Relaxed structures: In2Ga3As5

In In2Ga3As5, every In atom was replaced by Al or Sb. Each began in the structure of In2Ga3As5, and the atoms and the lattice relaxed within its symmetry.

In2Ga3As5 (Imm2), relaxed in HSE06 (VASP):
{"group": "Imm2", "cell": {"a": 4.128, "b": 20.729, "c": 5.841}, "sites": [["As", "2a", 0, 0, 0.2624], ["As", "4d", 0, 0.194, 0.2278], ["As", "4d", 0, 0.4061, 0.2635], ["Ga", "2b", 0, 0.5, 0.0041], ["Ga", "4d", 0, 0.0942, 0.0016], ["In", "4d", 0, 0.3032, 0.9989]]}

In2Ga3As5 (Imm2), relaxed in SG4 (VASP):
{"group": "Imm2", "cell": {"a": 4.113, "b": 20.651, "c": 5.81}, "sites": [["As", "2a", 0, 0, 0.2634], ["As", "4d", 0, 0.1936, 0.2265], ["As", "4d", 0, 0.4064, 0.2642], ["Ga", "2b", 0, 0.5, 0.0035], ["Ga", "4d", 0, 0.0937, 0.0012], ["In", "4d", 0, 0.3033, 0.9997]]}

Al2Ga3As5 (Imm2), relaxed in HSE06 (VASP):
{"group": "Imm2", "cell": {"a": 4.015, "b": 20.071, "c": 5.677}, "sites": [["Al", "4d", 0, 0.2999, 0.9995], ["As", "2a", 0, 0, 0.2504], ["As", "4d", 0, 0.2001, 0.2503], ["As", "4d", 0, 0.3998, 0.2497], ["Ga", "2b", 0, 0.5, 0.0006], ["Ga", "4d", 0, 0.0999, 0]]}

Al2Ga3As5 (Imm2), relaxed in SG4 (VASP):
{"group": "Imm2", "cell": {"a": 4.006, "b": 20.004, "c": 5.652}, "sites": [["Al", "4d", 0, 0.2, 0.0005], ["As", "2b", 0, 0.5, 0.7489], ["As", "4d", 0, 0.1, 0.7497], ["As", "4d", 0, 0.3002, 0.7504], ["Ga", "2a", 0, 0, 0.9995], ["Ga", "4d", 0, 0.4005, 0.0002]]}

Sb2Ga3As5 (Imm2), unstable to distortion according to a learned potential, relaxed in PBEsol (VASP):
{"group": "Imm2", "cell": {"a": 3.96, "b": 24.604, "c": 5.45}, "sites": [["As", "2a", 0, 0, 0.244], ["As", "4d", 0, 0.1761, 0.2035], ["As", "4d", 0, 0.4179, 0.2504], ["Ga", "2b", 0, 0.5, 0.9991], ["Ga", "4d", 0, 0.0856, 0.0148], ["Sb", "4d", 0, 0.3204, 0.0347]]}

Sb2Ga3As5 (Imm2), unstable to distortion according to a learned potential, relaxed in r2SCAN (VASP):
{"group": "Imm2", "cell": {"a": 3.964, "b": 25.234, "c": 5.539}, "sites": [["As", "2b", 0, 0.5, 0.2458], ["As", "4d", 0, 0.0795, 0.2514], ["As", "4d", 0, 0.3303, 0.208], ["Ga", "2a", 0, 0, 0.9984], ["Ga", "4d", 0, 0.4174, 0.0133], ["Sb", "4d", 0, 0.1735, 0.0302]]}

Sb2Ga3As5 (Imm2), unstable to distortion according to a learned potential, relaxed in SG4 (VASP):
{"group": "Imm2", "cell": {"a": 3.947, "b": 24.592, "c": 5.407}, "sites": [["As", "2a", 0, 0, 0.2422], ["As", "4d", 0, 0.1768, 0.2025], ["As", "4d", 0, 0.4177, 0.2494], ["Ga", "2b", 0, 0.5, 0.999], ["Ga", "4d", 0, 0.086, 0.0158], ["Sb", "4d", 0, 0.3201, 0.0367]]}
